Computed properties of SnPtS2SeTe (P1)

This crystal was built from Pt2S2SeTe (Pm; itself made from PtSSe by substitution) by replacing 50% of the Pt by Sn in an ordered pattern.

Structure relaxed by r2SCAN+D3(BJ) in our DFT code. Also run on that structure: the hybrid HSE06+D3(BJ) (VASP).

Computing times, on virtual CPUs of a shared AMD EPYC server
Method | k-points | One run
r2SCAN+D3(BJ) (our DFT code) | 6×6×6 | 3 min on 2 CPUs
HSE06+D3(BJ) (VASP) | 3×3×3 | not given
One run is the wall time to compute the 12-atom cell from scratch, at fixed geometry with those k-points, plus any analysis of its bands, orbitals and charges, which differs between methods.

Spin-orbit coupling is left out of the properties listed below, though the crystal holds Pt and Te. The formation energy's elemental references include the S8 molecule.

Band gap (eV): r2SCAN+D3(BJ) gives 0.22, HSE06+D3(BJ) gives 0.65
Formation energy (eV/atom): r2SCAN+D3(BJ) gives −0.423
Volume per atom (Å³): r2SCAN+D3(BJ) gives 23.91

r2SCAN+rVV10 in our DFT code has no result, as its electronic state failed the program's own checks.

At 0 K, r2SCAN+D3(BJ) finds no imaginary vibration at the zone centre. Its r2SCAN+D3(BJ) energy of mixing from Pt2S2SeTe and Sn2S2SeTe in the Pm structure is −8 meV/atom.

data_SnPtS2SeTe
_symmetry_space_group_name_H-M 'P1'
_symmetry_Int_Tables_number 1
_cell_length_a 6.969
_cell_length_b 7.014
_cell_length_c 7.481
_cell_angle_alpha 105.71
_cell_angle_beta 105.16
_cell_angle_gamma 115.28
loop_
_atom_site_label
_atom_site_fract_x
_atom_site_fract_y
_atom_site_fract_z
S1 0.7031 0.9419 0.1826
S2 0.2342 0.4517 0.155
S3 0.1968 0.4421 0.6736
S4 0.7242 0.9606 0.659
Se1 0.6325 0.3943 0.494
Se2 0.1031 0.8777 0.5095
Te1 0.1462 0.8684 0.9879
Te2 0.6223 0.3638 0.0073
Sn1 0.1617 0.1777 0.3372
Pt1 0.6648 0.6722 0.336
Pt2 0.1612 0.1678 0.8306
Sn2 0.6498 0.6819 0.8273